Relaxed structures: Ca6W2N6O

Hydrostatic pressure was applied to Ca6W2N6O. The atoms and the lattice relaxed at each pressure.

Ca6W2N6O (R-3), relaxed in r2SCAN (VASP):
{"group": "R-3", "cell": {"a": 7.348, "c": 15.767}, "sites": [["Ca", "18f", 0.0276, 0.4353, 0.7492], ["N", "18f", 0.0246, 0.2624, 0.2422], ["O", "3a", 0, 0, 0], ["W", "6c", 0, 0, 0.2517]]}

Ca6W2N6O (R-3), relaxed in PBEsol (VASP):
{"group": "R-3", "cell": {"a": 7.305, "c": 15.554}, "sites": [["Ca", "18f", 0.0284, 0.4355, 0.7496], ["N", "18f", 0.0228, 0.2629, 0.2429], ["O", "3a", 0, 0, 0], ["W", "6c", 0, 0, 0.2529]]}

Ca6W2N6O (R-3), relaxed in r2SCAN+rVV10 (VASP):
{"group": "R-3", "cell": {"a": 7.338, "c": 15.595}, "sites": [["Ca", "18f", 0.0281, 0.4343, 0.7491], ["N", "18f", 0.0219, 0.2616, 0.2432], ["O", "3a", 0, 0, 0], ["W", "6c", 0, 0, 0.2529]]}

Ca6W2N6O (R-3), at 3 GPa, relaxed in r2SCAN (VASP):
{"group": "R-3", "cell": {"a": 7.302, "c": 15.401}, "sites": [["Ca", "18f", 0.0272, 0.4337, 0.7491], ["N", "18f", 0.0216, 0.2621, 0.2437], ["O", "3a", 0, 0, 0], ["W", "6c", 0, 0, 0.2538]]}

Ca6W2N6O (R-3), at 3 GPa, relaxed in PBEsol (VASP):
{"group": "R-3", "cell": {"a": 7.258, "c": 15.192}, "sites": [["Ca", "18f", 0.0282, 0.4339, 0.7495], ["N", "18f", 0.0199, 0.2626, 0.2444], ["O", "3a", 0, 0, 0], ["W", "6c", 0, 0, 0.2552]]}

Ca6W2N6O (R-3), at 6 GPa, relaxed in r2SCAN (VASP):
{"group": "R-3", "cell": {"a": 7.255, "c": 15.13}, "sites": [["Ca", "18f", 0.0268, 0.4325, 0.7491], ["N", "18f", 0.0204, 0.2626, 0.2445], ["O", "3a", 0, 0, 0], ["W", "6c", 0, 0, 0.2552]]}

Ca6W2N6O (R-3), at 6 GPa, relaxed in PBEsol (VASP):
{"group": "R-3", "cell": {"a": 7.211, "c": 14.929}, "sites": [["Ca", "18f", 0.0279, 0.4327, 0.7496], ["N", "18f", 0.0186, 0.2631, 0.2454], ["O", "3a", 0, 0, 0], ["W", "6c", 0, 0, 0.2568]]}

Ca6W2N6O (R-3), at 9 GPa, relaxed in r2SCAN (VASP):
{"group": "R-3", "cell": {"a": 7.211, "c": 14.914}, "sites": [["Ca", "18f", 0.0265, 0.4316, 0.7492], ["N", "18f", 0.0195, 0.2633, 0.2452], ["O", "3a", 0, 0, 0], ["W", "6c", 0, 0, 0.2564]]}

Ca6W2N6O (R-3), at 9 GPa, relaxed in PBEsol (VASP):
{"group": "R-3", "cell": {"a": 7.167, "c": 14.714}, "sites": [["Ca", "18f", 0.0277, 0.4319, 0.7499], ["N", "18f", 0.0179, 0.2638, 0.2461], ["O", "3a", 0, 0, 0], ["W", "6c", 0, 0, 0.2583]]}

Ca6W2N6O (R-3), at 9 GPa, relaxed in r2SCAN+rVV10 (VASP):
{"group": "R-3", "cell": {"a": 7.197, "c": 14.828}, "sites": [["Ca", "18f", 0.0268, 0.4312, 0.7493], ["N", "18f", 0.0187, 0.2634, 0.2456], ["O", "3a", 0, 0, 0], ["W", "6c", 0, 0, 0.2571]]}
